Crystal record: PtAl4 (R-3m)

PtAl4 was derived from AgAl4 (R-3m) by replacing Ag by Pt.

How was it computed?
The DFT code relaxed the cell in r2SCAN, with the DFT code's soft PAW datasets, plane waves to 500 eV, Gaussian smearing of 0.1 eV. A copy was also relaxed with PBEsol.

Computing times, on virtual CPUs of a shared AMD EPYC server
Method | k-points | One run
r2SCAN | 14×14×14 | 43 s on 1 CPU
PBEsol | 14×14×14 | 36 s on 1 CPU
r2SCAN+SOC | 14×14×14 | 72 s on 2 CPUs
HSE06 | 11×11×11 | 31 s on 8 CPUs
One run is the wall time to compute the 5-atom cell from scratch, at fixed geometry with those k-points, plus any analysis of its bands, orbitals and charges, which differs between methods.

The plasma energy is the unscreened one, from the bands' slopes on the Fermi surface, which was sampled on a fine grid of its own, and not on the k-mesh. It is not the plasmon's energy, which is shifted by transitions between bands. Among metals that have been measured, Drude fits to optical data mostly come within 10% of such values for simple and noble metals. They are up to about 40% lower for transition metals and their compounds, and lower still for strongly correlated ones. The mean over directions is a root mean square. Spin-orbit coupling can matter with Pt: in tests on metals with 5d elements, it lowered the plasma energy by 5% typically and 17% at most. The resistivity is only the part that phonons cause in a perfect, ordered crystal, by the Boltzmann equation with harmonic phonons and no thermal expansion. In tests, half of 74 compounds measured 1.1 to 2 times r2SCAN's value, or 1.2 to 2.1 times PBEsol's, in part from their defects. A quarter measured more, carbides often several times as much, and a few about a third less than was computed. Spin-orbit coupling is left out, and can matter with Pt: in tests with Ta, W, Re, Ir and Pt, leaving it out put the resistivity 4 to 36% low. The mean over directions is the inverse of the mean conductivity, and is near a polycrystal's value.

Where are the atoms?
{"space_group": "R-3m (No. 166, hexagonal axes)", "abc_angstrom": [2.908, 2.908, 32.033], "angles": [90, 90, 120], "sites": [["Al", "6c", 0, 0, 0.2012], ["Al", "6c", 0, 0, 0.3957], ["Pt", "3a", 0, 0, 0]]}

What does the calculation predict?
Property | r2SCAN | PBEsol
Formation energy (eV/atom) | −0.331 | −0.319
Volume per atom (Å³) | 15.64 | 15.71
Resistivity from phonons at 300 K (mean over directions), in μΩ cm | 7.21 | 8.03
Drude plasma energy (mean over directions), in eV | 7.98 | 7.77

It has no band gap in r2SCAN. It has none in HSE06 either.

What has been measured?
A sample of this composition has been made, with a cell that fits P3c1 (Antonyshyn et al., 2023).

What is known of its stability?
At 0 K, r2SCAN finds no imaginary vibration in a supercell of 625 atoms.